Relaxed structures: WTe3

In WTe3, a fraction x of the Te atoms was replaced by Se. Every composition used one cell of 16 atoms with 12 of these sites, and the atoms and the lattice relaxed.

WTe3 (P21/m), relaxed in r2SCAN+rVV10:
{"group": "P2_1/m", "cell": {"a": 3.562, "b": 8.424, "c": 7.099, "beta": 104.53}, "sites": [["Te", "2e", 0.4193, 0.25, 0.8388], ["Te", "4f", 0.1524, 0.063, 0.3048], ["W", "2e", 0.2342, 0.75, 0.4685]]}

WTe3 (P21/m), relaxed in rVV10:
{"group": "P2_1/m", "cell": {"a": 3.62, "b": 8.621, "c": 7.149, "beta": 104.66}, "sites": [["Te", "2e", 0.4217, 0.25, 0.8437], ["Te", "4f", 0.1517, 0.0644, 0.3034], ["W", "2e", 0.2331, 0.75, 0.4665]]}

W2Te5Se (P1), relaxed in rVV10:
16
Lattice="0.0073 -1.7816 6.9509 -0.0007 7.142 0.0042 -8.4655 -3.5703 -0.0111" pbc="T T T"
Te -6.329 -1.797 1.04
Te -6.297 1.806 1.093
Te -0.576 3.584 2.048
Te -3.696 0 2.128
Te -0.543 -0.009 2.099
Se -3.667 3.581 2.324
W -6.382 -0.041 3.228
W -6.337 3.615 3.239
W -2.151 -1.829 3.718
W -2.102 1.832 3.703
Se -7.904 -1.778 4.616
Te -7.931 1.783 4.814
Te -4.815 -1.773 4.894
Te -4.775 1.778 4.852
Te -2.071 0.023 5.851
Te -2.097 3.547 5.905

W2Te3Se3 (P-1), relaxed in rVV10:
{"group": "P-1", "cell": {"a": 6.963, "b": 7.002, "c": 9.012, "alpha": 84.01, "beta": 67.3, "gamma": 75.91}, "sites": [["Se", "2i", 0.1228, 0.671, 0.9291], ["Se", "2i", 0.1657, 0.8226, 0.2513], ["Se", "2i", 0.2037, 0.3235, 0.435], ["Te", "2i", 0.2905, 0.709, 0.5667], ["Te", "2i", 0.3273, 0.1457, 0.756], ["Te", "2i", 0.3932, 0.2868, 0.0685], ["W", "2i", 0.0015, 0.4656, 0.7516], ["W", "2i", 0.4848, 0.5374, 0.2507]]}

W4Te3Se9 (P1), relaxed in rVV10:
16
Lattice="0.0217 -1.7155 6.4648 0.0042 6.8702 0.0021 -8.2611 -3.44 -0.0298" pbc="T T T"
Se -6.122 -1.7 1.039
Se -6.153 1.698 1.042
Te -0.538 0.009 1.779
Se -3.53 0.014 2.011
Se -3.519 3.422 1.984
Se -0.566 3.419 2.005
W -6.141 3.437 2.948
W -6.192 -0.001 2.954
W -2.081 -1.754 3.431
W -2.08 1.745 3.435
Se -4.712 -1.721 4.429
Se -7.696 1.733 4.378
Te -7.713 -1.731 4.637
Te -4.701 1.714 4.685
Se -2.08 -0.028 5.345
Se -2.059 3.461 5.393

WSe3 (P21/m), relaxed in r2SCAN+rVV10:
{"group": "P2_1/m", "cell": {"a": 3.325, "b": 7.848, "c": 6.551, "beta": 104.69}, "sites": [["Se", "2e", 0.4189, 0.25, 0.8378], ["Se", "4f", 0.1537, 0.0689, 0.3072], ["W", "2e", 0.2325, 0.75, 0.4645]]}

WSe3 (P21/m), relaxed in rVV10:
{"group": "P2_1/m", "cell": {"a": 3.374, "b": 8.024, "c": 6.596, "beta": 104.8}, "sites": [["Se", "2e", 0.421, 0.25, 0.842], ["Se", "4f", 0.1526, 0.0697, 0.3049], ["W", "2e", 0.2319, 0.75, 0.4633]]}
